Relaxed structures: TiPtSi

In TiPtSi, every Ti atom was replaced by Zr or Hf. Each began in the structure of TiPtSi, and the atoms and the lattice relaxed within its symmetry.

ZrPtSi (Pnma), held on the lattice of TiPtSi, relaxed in PBE (VASP):
{"group": "Pnma", "cell": {"a": 6.371, "b": 3.816, "c": 7.395}, "sites": [["Pt", "4c", 0.1461, 0.25, 0.9364], ["Si", "4c", 0.2381, 0.75, 0.1238], ["Zr", "4c", 0.026, 0.25, 0.3228]]}
